Relaxed structures from a DFT study of In on Mg's site in MgF2 (P42/mnm)

They can include metastable forms and reference structures, such as a clean host or a free molecule. Learned potentials proposed many of the starting structures, and made any amorphous part.

A periodic cell (F52InMg25, charge +1), relaxed in r2SCAN:
78
Lattice="9.2388 0 -3.0447 0 4.6194 -9.1341 4.6194 9.2388 0" pbc="T T T"
F 10.169 8.312 -10.654
F 10.139 12.933 -10.651
F 8.309 5.545 -10.563
Mg 6.877 6.972 -10.637
F 8.338 10.108 -10.641
Mg 11.485 11.492 -10.618
F 10.642 6.017 -9.151
F 12.45 12.464 -9.151
In 0.004 4.623 -9.133
Mg 4.624 4.626 -9.134
F 6.01 6.029 -9.132
F 1.464 6.071 -9.137
F 7.839 7.825 -9.132
F 3.243 7.858 -9.138
Mg 9.253 9.195 -9.12
Mg 4.624 9.267 -9.142
F 10.622 10.615 -9.105
F 5.995 10.702 -9.137
F 7.802 12.488 -9.14
Mg 9.241 4.616 -9.022
F 12.955 10.173 -7.651
F 5.518 3.708 -7.617
F 3.707 5.538 -7.618
F 8.315 5.525 -7.572
Mg 6.924 6.935 -7.601
Mg 2.379 6.983 -7.578
F 10.156 8.309 -7.599
F 5.54 8.352 -7.635
F 8.341 10.121 -7.619
F 3.701 10.161 -7.621
Mg 6.99 11.51 -7.599
Mg 11.537 11.555 -7.61
F 0.934 3.69 -7.521
F 3.23 3.22 -6.09
F 7.824 3.217 -6.084
Mg 4.618 4.631 -6.095
Mg 9.224 4.602 -6.059
F 6.014 6.024 -6.092
F 10.624 5.995 -6.114
F 7.85 7.833 -6.086
F 3.239 7.863 -6.064
Mg 9.245 9.227 -6.084
Mg 4.638 9.255 -6.119
F 6.038 10.641 -6.095
F 10.633 10.637 -6.088
F 12.929 10.168 -4.659
Mg 2.326 2.303 -4.568
Mg 6.873 2.348 -4.579
F 5.522 3.737 -4.559
F 10.162 3.696 -4.557
F 3.707 5.548 -4.579
Mg 2.312 6.929 -4.567
Mg 6.94 6.922 -4.577
Mg 11.483 6.874 -4.6
F 5.548 8.333 -4.606
F 10.156 8.319 -4.561
F 8.345 10.15 -4.561
F 0.908 3.684 -4.526
F 8.323 5.505 -4.543
Mg 4.623 9.24 -3.156
F 3.241 3.242 -3.073
Mg 4.61 4.663 -3.058
F 1.414 1.393 -3.027
F 6.062 1.369 -3.038
F 7.869 3.154 -3.041
Mg 9.239 4.59 -3.036
F 6.023 6.033 -3.046
F 10.62 5.999 -3.04
F 3.222 7.84 -3.027
F 7.853 7.828 -3.046
F 12.397 7.787 -3.041
Mg 9.239 9.231 -3.045
Mg 2.378 2.365 -1.56
F 5.554 8.313 -1.613
F 3.724 0.925 -1.527
F 5.524 3.75 -1.538
F 3.695 5.545 -1.524
Mg 6.986 6.886 -1.54

A periodic cell (F52InMg25, charge -1), relaxed in r2SCAN:
78
Lattice="9.2388 0 -3.0447 0 4.6194 -9.1341 4.6194 9.2388 0" pbc="T T T"
Mg 6.906 6.928 -10.641
F 10.167 8.35 -10.621
F 8.355 10.092 -10.648
Mg 11.46 11.517 -10.631
F 10.068 12.925 -10.584
F 8.252 5.605 -10.394
F 1.473 6.319 -9.151
Mg 4.647 9.293 -9.159
Mg 4.571 4.651 -9.125
F 5.935 6.069 -9.109
F 10.642 6.073 -9.109
F 3.299 7.907 -9.146
F 7.794 7.879 -9.109
Mg 9.245 9.198 -9.123
F 6.089 10.619 -9.148
F 10.618 10.612 -9.107
F 7.854 12.435 -9.128
F 12.409 12.464 -9.121
In 4.844 13.56 -9.145
Mg 9.214 4.648 -9.034
F 12.948 10.184 -7.697
F 5.52 3.734 -7.637
F 3.685 5.53 -7.58
F 8.3 5.558 -7.552
Mg 6.902 6.943 -7.613
Mg 2.343 6.987 -7.601
F 10.145 8.321 -7.599
F 5.521 8.35 -7.639
F 8.35 10.118 -7.632
F 3.725 10.204 -7.634
Mg 7.001 11.504 -7.576
Mg 11.528 11.563 -7.613
F 1.132 3.558 -7.001
F 7.779 3.272 -6.113
Mg 4.644 4.606 -6.088
Mg 9.211 4.621 -6.07
F 6.013 6.017 -6.099
F 10.626 6.004 -6.122
F 7.821 7.846 -6.105
F 3.226 7.878 -6.091
Mg 9.21 9.249 -6.09
Mg 4.633 9.264 -6.138
F 6.14 10.507 -6.059
F 10.575 10.671 -6.124
F 3.391 3.112 -6.043
F 12.886 10.22 -4.847
F 5.508 8.295 -4.682
Mg 2.325 2.321 -4.582
Mg 6.915 2.297 -4.587
F 5.548 3.711 -4.563
F 10.166 3.741 -4.606
F 3.726 5.536 -4.583
F 8.32 5.501 -4.573
Mg 2.32 6.938 -4.571
Mg 6.935 6.932 -4.571
Mg 11.474 6.896 -4.6
F 10.102 8.311 -4.646
F 0.906 3.713 -4.47
F 8.341 10.131 -4.527
Mg 4.616 9.264 -3.163
F 1.416 1.445 -3.084
F 3.256 3.252 -3.071
Mg 9.229 4.549 -3.053
Mg 4.644 4.636 -3.061
F 6.125 5.893 -3.094
F 10.596 5.915 -3.05
F 8.011 7.715 -3.107
F 3.197 7.835 -3.072
F 6.022 1.387 -3.043
F 7.835 3.181 -3.046
F 12.019 7.84 -3.045
Mg 9.284 9.199 -3.049
F 5.772 8.187 -2.132
F 3.704 0.915 -1.551
Mg 2.351 2.369 -1.565
Mg 7.02 6.878 -1.575
F 5.533 3.725 -1.537
F 3.731 5.575 -1.549

A periodic cell (F52InMg25, atomic moments summing to 0.8 μB), relaxed in r2SCAN:
78
Lattice="9.2388 0 -3.0447 0 4.6194 -9.1341 4.6194 9.2388 0" pbc="T T T"
Mg 6.876 6.961 -10.631
F 10.163 8.321 -10.635
F 8.334 10.106 -10.641
Mg 11.477 11.486 -10.621
F 10.122 12.928 -10.632
F 8.249 5.597 -10.409
Mg 4.603 4.639 -9.132
F 10.653 6.035 -9.131
F 5.958 6.065 -9.111
F 1.565 6.156 -9.138
F 3.278 7.898 -9.137
F 7.797 7.873 -9.114
Mg 9.238 9.2 -9.119
Mg 4.636 9.292 -9.142
F 10.61 10.611 -9.101
F 6.016 10.693 -9.136
F 12.431 12.449 -9.131
F 7.817 12.48 -9.136
Mg 9.235 4.619 -9.032
F 12.954 10.167 -7.665
F 5.516 3.716 -7.627
F 3.718 5.542 -7.592
F 8.316 5.538 -7.558
Mg 6.917 6.936 -7.605
Mg 2.382 6.99 -7.582
F 10.147 8.314 -7.598
F 5.541 8.358 -7.628
F 8.334 10.127 -7.618
F 3.701 10.153 -7.607
Mg 6.982 11.526 -7.591
Mg 11.534 11.552 -7.61
F 0.984 3.642 -7.363
F 3.28 3.189 -6.069
F 7.787 3.259 -6.102
Mg 4.63 4.623 -6.092
Mg 9.22 4.601 -6.062
F 6.019 6.023 -6.088
F 10.62 5.992 -6.117
F 7.845 7.835 -6.09
F 3.243 7.866 -6.061
Mg 9.233 9.235 -6.086
Mg 4.643 9.256 -6.116
F 6.076 10.599 -6.076
F 10.582 10.669 -6.109
F 12.878 10.216 -4.819
Mg 2.33 2.306 -4.568
Mg 6.88 2.332 -4.588
F 5.529 3.731 -4.56
F 10.162 3.703 -4.571
F 3.716 5.544 -4.58
Mg 2.312 6.929 -4.567
Mg 6.947 6.922 -4.574
Mg 11.482 6.867 -4.596
F 5.548 8.319 -4.62
F 10.145 8.315 -4.586
F 8.347 10.142 -4.551
F 0.909 3.69 -4.513
F 8.323 5.499 -4.55
F 3.253 3.247 -3.077
Mg 4.624 4.658 -3.06
F 6.065 5.985 -3.064
F 7.904 7.794 -3.067
Mg 4.629 9.237 -3.146
In 9.238 0.001 -3.044
F 1.432 1.407 -3.047
F 6.046 1.378 -3.042
F 7.847 3.163 -3.042
Mg 9.227 4.565 -3.036
F 10.585 5.959 -3.042
F 12.3 7.699 -3.04
F 3.21 7.821 -3.048
Mg 9.26 9.219 -3.047
F 5.612 8.261 -1.765
Mg 2.387 2.371 -1.558
F 3.741 0.93 -1.546
F 5.529 3.752 -1.537
F 3.7 5.536 -1.543
Mg 6.986 6.897 -1.547

A periodic cell (F52InMg25, charge -1), relaxed in r2SCAN:
78
Lattice="9.2388 0 -3.0447 0 4.6194 -9.1341 4.6194 9.2388 0" pbc="T T T"
Mg 6.859 6.964 -10.615
F 10.148 8.307 -10.621
F 8.332 10.101 -10.642
Mg 11.467 11.472 -10.61
F 10.117 12.926 -10.61
F 8.159 5.675 -10.172
Mg 4.578 4.654 -9.13
F 10.666 6.046 -9.108
F 5.884 6.111 -9.085
F 1.722 6.197 -9.141
F 3.306 7.948 -9.138
F 7.748 7.936 -9.088
Mg 9.226 9.199 -9.118
Mg 4.647 9.321 -9.137
F 10.6 10.598 -9.095
F 6.038 10.687 -9.139
F 12.423 12.433 -9.112
F 7.835 12.466 -9.135
Mg 9.234 4.616 -9.022
F 12.956 10.164 -7.7
F 5.515 3.726 -7.647
F 3.731 5.542 -7.557
Mg 6.914 6.934 -7.608
Mg 2.393 6.995 -7.577
F 10.139 8.315 -7.596
F 5.541 8.363 -7.618
F 3.706 10.148 -7.588
F 8.328 10.13 -7.622
Mg 6.982 11.534 -7.582
Mg 11.533 11.548 -7.607
F 8.325 5.556 -7.525
F 1.053 3.595 -7.189
F 7.734 3.324 -6.125
Mg 4.647 4.611 -6.091
Mg 9.216 4.596 -6.06
F 6.026 6.017 -6.085
F 10.623 5.98 -6.117
F 7.843 7.838 -6.09
F 3.245 7.87 -6.058
Mg 9.219 9.245 -6.09
Mg 4.652 9.254 -6.116
F 6.116 10.552 -6.059
F 10.511 10.714 -6.135
F 3.336 3.154 -6.047
F 12.794 10.294 -5.063
Mg 2.335 2.304 -4.572
Mg 6.873 2.333 -4.603
F 5.529 3.732 -4.554
F 10.152 3.688 -4.581
F 3.725 5.541 -4.583
F 8.326 5.492 -4.557
Mg 2.313 6.928 -4.566
Mg 6.955 6.919 -4.571
Mg 11.477 6.852 -4.599
F 5.55 8.301 -4.644
F 10.147 8.315 -4.616
F 0.91 3.684 -4.484
F 8.35 10.126 -4.536
Mg 4.639 9.232 -3.155
F 1.452 1.415 -3.067
F 3.263 3.255 -3.084
Mg 4.634 4.66 -3.062
F 6.102 5.94 -3.085
F 3.206 7.803 -3.068
F 7.969 7.754 -3.09
Mg 9.29 9.201 -3.051
In 9.182 0.064 -3.046
F 6.029 1.395 -3.047
F 7.812 3.179 -3.04
Mg 9.212 4.535 -3.037
F 10.549 5.91 -3.04
F 12.21 7.589 -3.036
F 5.689 8.21 -1.938
F 3.765 0.93 -1.578
Mg 2.404 2.374 -1.566
F 3.709 5.533 -1.562
Mg 6.995 6.902 -1.558
F 5.526 3.762 -1.537

A periodic cell (F128InMg63, charge +1), relaxed in r2SCAN:
192
Lattice="-9.2388 -9.2388 0 9.2388 -9.2388 0 0 -9.2388 12.1788" pbc="T T T"
F -1.368 -15.321 0
Mg 0.006 -13.861 0
F -3.225 -12.465 0
F 1.406 -12.473 0
F 6.011 -12.465 0
F 7.783 -10.69 0
F -6.074 -10.607 0
F -1.402 -10.644 0
F 3.228 -10.648 0
In -9.237 -9.236 0.001
Mg -4.614 -9.233 0
Mg 0 -9.239 0
Mg 4.613 -9.245 0
F 6.074 -7.872 -0.001
F -7.785 -7.789 -0.001
F -3.228 -7.831 0
F 1.401 -7.835 0
F -6.011 -6.014 0
F -1.406 -6.006 0
F 3.224 -6.014 0
Mg -4.62 -4.62 0
Mg -0.006 -4.618 0
Mg 4.619 -4.62 0
F 1.367 -3.157 0
Mg -2.352 -16.13 1.546
F -3.717 -14.763 1.514
F 0.915 -14.784 1.522
F -5.523 -12.955 1.514
F -0.92 -12.972 1.515
F 3.714 -12.956 1.528
Mg -6.888 -11.586 1.546
Mg -2.311 -11.553 1.519
Mg 2.31 -11.553 1.52
F -3.727 -10.159 1.516
F 0.912 -10.154 1.511
F 5.539 -10.154 1.521
F -5.54 -8.325 1.522
F -0.914 -8.325 1.511
F 3.726 -8.319 1.516
Mg -2.31 -6.925 1.52
Mg 2.31 -6.925 1.519
F -3.715 -5.523 1.528
F 0.919 -5.506 1.515
F -0.915 -3.694 1.522
F -0.927 -17.553 1.622
Mg 2.365 -16.116 1.565
Mg 6.872 -11.602 1.566
F -8.313 -10.164 1.622
F -3.218 -17.076 3.05
F 1.397 -17.083 3.037
F -1.404 -15.265 3.05
Mg -0.002 -13.86 3.049
F -7.836 -12.453 3.05
F -3.223 -12.463 3.036
F 1.4 -12.469 3.035
F -1.401 -10.642 3.032
F 3.226 -10.642 3.035
F 7.842 -10.635 3.036
Mg -4.615 -9.241 3.049
Mg -0.001 -9.239 3.022
Mg 4.615 -9.238 3.049
F -3.227 -7.836 3.035
F 1.4 -7.836 3.032
F -1.401 -6.009 3.035
F 3.223 -6.015 3.036
Mg 0.002 -4.618 3.05
F 3.227 -15.253 3.081
Mg -4.62 -13.859 3.053
Mg 4.619 -13.86 3.062
F 6.011 -12.466 3.081
F -6.021 -10.641 3.05
Mg 0 -18.478 3.173
F 0.913 -10.153 4.536
F -0.913 -8.325 4.536
F 0.915 -19.395 4.62
F -0.917 -17.564 4.62
F 3.699 -17.574 4.564
Mg -2.319 -16.161 4.589
Mg 2.307 -16.173 4.593
F -3.71 -14.768 4.564
F 0.904 -14.781 4.565
F 5.529 -14.768 4.573
F -0.911 -12.951 4.564
F -5.529 -12.949 4.564
F 3.708 -12.949 4.573
F 8.335 -12.936 4.565
Mg -6.921 -11.557 4.589
Mg -2.312 -11.552 4.556
Mg 2.311 -11.552 4.556
Mg 6.931 -11.546 4.593
F -3.709 -10.15 4.565
F 5.539 -10.143 4.564
F 3.709 -8.328 4.565
Mg -2.312 -6.926 4.556
Mg 2.311 -6.927 4.556
F 0.911 -5.528 4.565
Mg 0 -9.239 6.032
F -1.398 -19.874 6.105
Mg 0 -18.478 6.147
F -3.224 -17.076 6.102
F 1.396 -17.082 6.105
F -6.019 -15.259 6.079
F -1.402 -15.254 6.101
F 3.219 -15.259 6.1
Mg -4.62 -13.858 6.087
Mg 0 -13.859 6.089
Mg 4.619 -13.859 6.092
F -7.837 -12.464 6.101
F -3.219 -12.459 6.079
F 1.401 -12.463 6.078
F 6.019 -12.459 6.099
F -6.015 -10.642 6.101
F -1.397 -10.636 6.074
F 3.224 -10.641 6.077
Mg -4.62 -9.239 6.089
Mg 4.619 -9.239 6.089
F -3.225 -7.837 6.077
F 1.397 -7.843 6.074
F -1.403 -6.014 6.077
Mg 0 -4.62 6.089
F -0.911 -22.19 7.614
Mg -2.312 -20.79 7.622
Mg 2.311 -20.791 7.622
F -3.71 -19.389 7.614
F 0.913 -19.392 7.643
F -5.54 -17.574 7.614
F -0.913 -17.565 7.643
F 3.708 -17.568 7.614
Mg -6.932 -16.172 7.586
Mg -2.312 -16.165 7.622
Mg 2.311 -16.166 7.623
Mg 6.92 -16.161 7.59
F -8.336 -14.781 7.613
F -3.709 -14.768 7.606
F 0.91 -14.767 7.615
F 5.528 -14.769 7.615
F -5.53 -12.949 7.606
F -0.904 -12.936 7.614
F 3.709 -12.949 7.615
Mg 2.318 -11.556 7.59
Mg -2.307 -11.544 7.586
F 0.916 -10.154 7.558
F -3.7 -10.143 7.614
F -0.915 -8.323 7.559
Mg 0 -9.239 9.005
Mg -0.003 -23.099 9.129
F -3.223 -21.702 9.142
F 1.4 -21.708 9.143
F -1.4 -19.881 9.147
F 3.226 -19.881 9.144
Mg -4.616 -18.479 9.13
Mg 4.614 -18.477 9.129
F -7.842 -17.082 9.142
F -3.227 -17.075 9.143
F 1.4 -17.075 9.147
F 6.021 -17.076 9.128
F -6.012 -15.252 9.098
F 3.223 -15.254 9.143
F 7.835 -15.264 9.129
F -1.401 -15.248 9.144
Mg -4.62 -13.858 9.117
Mg 0.001 -13.857 9.13
Mg 4.619 -13.859 9.126
F -3.228 -12.464 9.097
F 1.403 -12.452 9.129
F -1.397 -10.634 9.143
F 3.217 -10.641 9.129
Mg 0 -18.479 9.156
F 8.312 -17.553 10.557
Mg -6.874 -16.116 10.613
Mg 6.887 -16.13 10.632
Mg -2.366 -11.602 10.612
Mg 2.351 -11.587 10.633
F 0.926 -10.164 10.557
F 0.915 -24.023 10.656
F -0.92 -22.211 10.664
F 3.714 -22.194 10.651
Mg -2.311 -20.792 10.66
Mg 2.31 -20.792 10.658
F -3.727 -19.398 10.663
F 0.913 -19.392 10.667
F 5.54 -19.392 10.657
F -5.54 -17.563 10.657
F -0.913 -17.564 10.667
F 3.726 -17.558 10.663
Mg -2.311 -16.165 10.659
Mg 2.31 -16.165 10.66
F -3.714 -14.761 10.65
F 5.522 -14.763 10.665
F 0.92 -14.745 10.663
F 3.716 -12.955 10.665
F -0.915 -12.932 10.657

A periodic cell (F128InMg63, charge -1), relaxed in r2SCAN:
192
Lattice="-9.2388 -9.2388 0 9.2388 -9.2388 0 0 -9.2388 12.1788" pbc="T T T"
F 7.412 -10.609 0
F -3.244 -3.313 -0.001
Mg -2.299 -16.187 1.537
Mg 2.322 -16.125 1.547
F -3.691 -14.792 1.53
F -5.476 -12.999 1.511
F -0.911 -12.945 1.514
F 3.706 -12.949 1.533
Mg -2.308 -11.553 1.515
Mg 2.308 -11.552 1.522
F -3.681 -10.131 1.505
F 0.908 -10.15 1.51
F -5.541 -8.34 1.537
F -0.915 -8.323 1.509
F 3.699 -8.33 1.51
Mg -2.313 -6.921 1.516
Mg 2.311 -6.929 1.514
F -3.713 -5.536 1.539
F 0.893 -5.549 1.508
F -0.897 -3.678 1.525
F 0.934 -14.706 1.56
Mg -6.844 -11.617 1.564
Mg 6.859 -11.567 1.551
F 5.427 -10.193 1.583
F -0.956 -17.511 1.78
F -8.092 -10.311 2.144
Mg 4.614 -13.86 3.048
F -3.21 -12.463 3.043
F 1.39 -12.448 3.049
F -1.396 -10.64 3.032
Mg -4.603 -9.25 3.045
Mg -0.001 -9.238 3.02
F -3.22 -7.835 3.036
F 1.399 -7.84 3.032
F -1.403 -6.007 3.034
F 3.222 -6.027 3.042
Mg 0.01 -4.619 3.04
F -3.275 -17.05 3.077
F 1.397 -17.029 3.085
F 3.235 -15.251 3.069
F -1.435 -15.208 3.079
Mg -4.604 -13.873 3.059
Mg -0.012 -13.846 3.055
F -7.72 -12.619 3.091
F 6.011 -12.484 3.077
F -5.829 -10.769 3.1
F 3.191 -10.629 3.056
F 7.8 -10.64 3.075
Mg 4.589 -9.226 3.06
Mg -0.012 -18.461 3.161
F 0.905 -10.149 4.532
F -0.915 -8.319 4.525
F 3.703 -17.579 4.559
Mg -2.32 -16.163 4.575
Mg 2.306 -16.164 4.582
F -3.71 -14.768 4.586
F 0.906 -14.757 4.579
F 5.526 -14.77 4.564
F -5.512 -12.97 4.59
F -0.905 -12.929 4.579
F 3.706 -12.948 4.564
F 8.342 -12.937 4.559
Mg -6.921 -11.551 4.559
Mg 2.304 -11.552 4.572
Mg -2.311 -11.546 4.56
Mg 6.927 -11.542 4.58
F -3.667 -10.121 4.577
F 5.516 -10.146 4.576
F 3.686 -8.331 4.583
Mg -2.313 -6.922 4.556
Mg 2.305 -6.922 4.559
F 0.884 -5.56 4.569
F 0.914 -19.392 4.7
F -0.929 -17.554 4.656
Mg -0.006 -9.23 6.028
F -1.406 -19.873 6.106
Mg -0.009 -18.469 6.146
F -3.236 -17.064 6.101
F 1.392 -17.069 6.107
F 6.005 -17.063 6.072
F -6.017 -15.259 6.082
F 3.219 -15.26 6.091
F -1.413 -15.243 6.101
F 7.826 -15.242 6.072
Mg -4.618 -13.857 6.097
Mg -0.002 -13.855 6.094
Mg 4.619 -13.859 6.077
F -7.828 -12.472 6.09
F -3.215 -12.459 6.085
F 1.41 -12.473 6.085
F 6.022 -12.461 6.09
F 3.234 -10.652 6.082
F -6.004 -10.649 6.092
F -1.405 -10.633 6.069
Mg -4.621 -9.238 6.08
Mg 4.617 -9.239 6.094
F 1.395 -7.83 6.066
Mg 0 -4.615 6.079
F 0.914 -10.154 7.475
F -0.926 -8.314 7.518
F -0.904 -22.17 7.596
Mg -2.311 -20.786 7.613
Mg 2.306 -20.787 7.602
F -3.667 -19.36 7.595
F 0.905 -19.387 7.641
F -5.536 -17.58 7.615
F -0.917 -17.558 7.649
F 3.686 -17.569 7.589
Mg -6.931 -16.162 7.592
Mg -2.314 -16.161 7.617
Mg 2.303 -16.162 7.615
Mg 6.922 -16.162 7.599
F -8.332 -14.755 7.594
F -3.711 -14.768 7.61
F 0.884 -14.799 7.604
F 5.529 -14.768 7.588
F 3.724 -12.973 7.585
F -5.531 -12.946 7.61
F -0.899 -12.937 7.614
Mg 2.318 -11.552 7.614
Mg -2.311 -11.539 7.595
F -3.72 -10.143 7.598
Mg -0.009 -9.22 9.013
Mg -0.009 -23.085 9.119
F -3.209 -21.704 9.13
F 1.391 -21.685 9.124
F -1.396 -19.88 9.142
F 3.192 -19.866 9.119
Mg -4.602 -18.491 9.129
Mg 4.59 -18.463 9.113
F -3.221 -17.073 9.138
F 1.398 -17.079 9.142
F -7.841 -17.027 9.087
F 5.965 -17.048 9.096
F 3.222 -15.267 9.133
F -6.001 -15.248 9.104
F -1.404 -15.246 9.14
F 7.806 -15.208 9.095
Mg -4.622 -13.857 9.126
Mg 0.009 -13.859 9.133
Mg 4.635 -13.874 9.116
F 1.514 -12.613 9.085
F -3.227 -12.48 9.099
F 3.412 -10.773 9.072
F -1.434 -10.641 9.103
Mg -0.001 -18.478 9.155
F 1.158 -10.3 10.033
F 8.284 -17.513 10.395
F 0.936 -23.943 10.615
F 3.707 -22.186 10.642
F 5.43 -19.429 10.591
F -5.539 -17.578 10.637
Mg 6.941 -16.187 10.637
Mg -6.915 -16.123 10.625
F -3.712 -14.774 10.635
F 5.548 -14.792 10.645
F -0.897 -12.917 10.649
Mg -2.379 -11.567 10.627
Mg 2.397 -11.617 10.611
F -0.91 -22.184 10.66
Mg -2.308 -20.793 10.658
Mg 2.309 -20.79 10.652
F -3.681 -19.37 10.669
F 0.908 -19.388 10.664
F -0.914 -17.561 10.665
F 3.7 -17.567 10.664
Mg -2.313 -16.16 10.657
Mg 2.311 -16.169 10.66
F 0.892 -14.788 10.665
F 3.763 -13.001 10.664
F 1.426 -26.024 12.175
F -1.394 -24.511 12.177
Mg 0.012 -23.123 12.176
F -3.207 -21.709 12.176
F 1.397 -21.698 12.176
F -5.968 -19.93 12.177
F -1.394 -19.879 12.176
F 3.209 -19.88 12.176
Mg -4.634 -18.469 12.177
Mg -0.001 -18.478 12.177
Mg 4.644 -18.506 12.176
F -3.232 -17.064 12.176
F 1.395 -17.08 12.177
F 6.027 -17.096 12.176
F 3.228 -15.27 12.176
F -5.957 -15.231 12.176
F -1.408 -15.237 12.177
Mg -4.622 -13.869 12.177
Mg 4.662 -13.903 12.177
Mg 0.003 -13.835 12.176
F 1.475 -12.51 12.176
In 0.248 -9.561 12.177

A periodic cell (F128InMg63, atomic moments summing to 0.8 μB), relaxed in r2SCAN:
192
Lattice="-9.2388 -9.2388 0 9.2388 -9.2388 0 0 -9.2388 12.1788" pbc="T T T"
F -1.391 -15.291 0
Mg 0.006 -13.87 -0.001
F -3.22 -12.461 0
F 1.402 -12.467 0
F 5.98 -12.496 0
F 7.69 -10.777 0.002
F -6.038 -10.626 0
F -1.397 -10.64 0
F 3.22 -10.645 0
Mg -4.619 -9.23 0
Mg 0.001 -9.239 0
Mg 4.621 -9.248 0
In 9.238 -9.237 0
F 6.04 -7.852 0
F -3.218 -7.833 0
F 1.4 -7.838 0
F -5.978 -5.982 0
F -1.4 -6.012 0
F 3.222 -6.017 0
Mg -4.618 -4.62 0
Mg -0.004 -4.608 0
Mg 4.62 -4.619 0
F 1.392 -3.187 0
F -3.724 -14.757 1.52
F 0.923 -14.758 1.537
F -5.515 -12.958 1.52
F -0.914 -12.957 1.514
F 3.709 -12.951 1.536
Mg -6.887 -11.581 1.55
Mg -2.31 -11.551 1.518
Mg 2.311 -11.554 1.521
F -3.709 -10.15 1.516
F 0.912 -10.152 1.514
F 5.507 -10.165 1.539
F -5.507 -8.314 1.538
F -0.91 -8.326 1.515
F 3.71 -8.328 1.516
Mg -2.308 -6.923 1.521
Mg 2.311 -6.926 1.518
F -3.708 -5.528 1.536
F 0.915 -5.521 1.515
F -0.922 -3.721 1.538
Mg -2.352 -16.133 1.551
Mg 2.371 -16.113 1.561
Mg 6.869 -11.605 1.562
F -0.986 -17.5 1.782
F -8.256 -10.216 1.78
Mg -0.005 -13.853 3.049
F -3.22 -12.459 3.041
F 1.398 -12.46 3.043
F -1.398 -10.64 3.036
F 3.216 -10.64 3.043
Mg 0.001 -9.239 3.026
F -3.214 -7.838 3.043
F 1.4 -7.837 3.036
F -1.396 -6.018 3.044
F 3.221 -6.018 3.041
F 1.414 -17.065 3.061
F -3.271 -17.045 3.073
F -1.435 -15.213 3.071
F 3.235 -15.246 3.082
Mg -4.619 -13.857 3.058
Mg 4.62 -13.86 3.056
F -7.804 -12.502 3.07
F 6.004 -12.473 3.083
F -5.97 -10.669 3.073
F 7.821 -10.651 3.062
Mg -4.606 -9.242 3.051
Mg 4.607 -9.235 3.051
Mg 0.006 -4.625 3.05
Mg -0.001 -18.478 3.16
F 0.912 -10.152 4.54
F -0.91 -8.326 4.541
F 0.917 -19.395 4.636
F -0.919 -17.562 4.637
F 3.713 -17.569 4.57
Mg -2.319 -16.16 4.582
Mg 2.31 -16.17 4.587
F -3.714 -14.764 4.576
F 0.908 -14.769 4.57
F 5.532 -14.77 4.573
F -5.524 -12.951 4.577
F -0.905 -12.94 4.571
F 3.708 -12.949 4.572
F 8.332 -12.947 4.57
Mg -6.92 -11.556 4.582
Mg -2.309 -11.551 4.56
Mg 2.311 -11.551 4.562
Mg 6.929 -11.548 4.588
F -3.696 -10.145 4.572
F 5.528 -10.148 4.57
F 3.698 -8.333 4.573
Mg -2.309 -6.927 4.563
Mg 2.312 -6.927 4.559
F 0.908 -5.537 4.571
Mg 0.002 -9.239 6.04
F -1.399 -19.877 6.105
Mg 0 -18.478 6.139
F -3.225 -17.074 6.099
F 1.399 -17.079 6.104
F -6.018 -15.257 6.082
F -1.403 -15.252 6.098
F 3.22 -15.259 6.097
F 7.837 -15.252 6.081
Mg -4.618 -13.857 6.091
Mg 0.001 -13.859 6.089
Mg 4.62 -13.859 6.088
F -7.835 -12.465 6.098
F -3.218 -12.458 6.082
F 1.405 -12.465 6.081
F 6.02 -12.46 6.097
F -6.013 -10.642 6.099
F -1.397 -10.638 6.075
F 3.227 -10.643 6.08
Mg -4.618 -9.239 6.089
Mg 4.62 -9.239 6.089
F -3.224 -7.836 6.08
F 1.401 -7.84 6.074
Mg 0.001 -4.62 6.089
F 0.921 -10.155 7.542
F -0.915 -8.322 7.543
F -0.906 -22.18 7.608
Mg -2.309 -20.79 7.62
Mg 2.311 -20.79 7.616
F -3.696 -19.384 7.606
F 0.912 -19.391 7.638
F -5.525 -17.569 7.609
F -0.911 -17.565 7.639
F 3.698 -17.573 7.606
Mg -6.927 -16.169 7.591
Mg -2.309 -16.165 7.616
Mg 2.311 -16.166 7.619
Mg 6.922 -16.161 7.597
F -8.33 -14.77 7.608
F -3.706 -14.768 7.606
F 0.908 -14.777 7.608
F 5.526 -14.766 7.602
F 3.715 -12.953 7.603
F -5.53 -12.947 7.606
F -0.906 -12.948 7.609
Mg 2.321 -11.556 7.597
Mg -2.308 -11.547 7.592
F -3.71 -10.148 7.609
Mg 0.004 -9.239 9.019
Mg -0.004 -23.093 9.128
F -3.219 -21.699 9.138
F 1.398 -21.699 9.135
F -1.398 -19.88 9.143
F 3.216 -19.879 9.136
Mg -4.605 -18.482 9.128
Mg 4.608 -18.475 9.128
F -7.818 -17.067 9.117
F -3.214 -17.077 9.136
F 1.401 -17.077 9.143
F 5.971 -17.047 9.106
F -1.395 -15.257 9.136
F 3.221 -15.258 9.138
F -6.002 -15.244 9.096
F 7.806 -15.215 9.108
Mg -4.618 -13.857 9.123
Mg 0.007 -13.864 9.129
Mg 4.621 -13.859 9.121
F -3.233 -12.471 9.097
F 1.436 -12.503 9.108
F -1.411 -10.653 9.118
F 3.272 -10.671 9.106
Mg 0.001 -18.478 9.153
F 8.257 -17.5 10.396
F 0.986 -10.216 10.4
F 0.925 -23.997 10.641
F 3.71 -22.189 10.643
F 5.509 -19.402 10.641
F -5.504 -17.552 10.64
Mg -6.866 -16.112 10.617
Mg 6.889 -16.135 10.629
F -3.707 -14.766 10.643
F -0.921 -12.959 10.642
Mg -2.369 -11.604 10.618
Mg 2.353 -11.582 10.629
F -0.913 -22.196 10.664
Mg -2.309 -20.791 10.661
Mg 2.31 -20.793 10.657
F -3.708 -19.389 10.664
F 0.912 -19.391 10.664
F -0.909 -17.565 10.665
F 3.711 -17.567 10.663
Mg -2.308 -16.163 10.657
Mg 2.311 -16.166 10.661
F 0.916 -14.76 10.665
F 5.517 -14.759 10.659
F 3.725 -12.959 10.659
F -7.686 -16.943 12.177
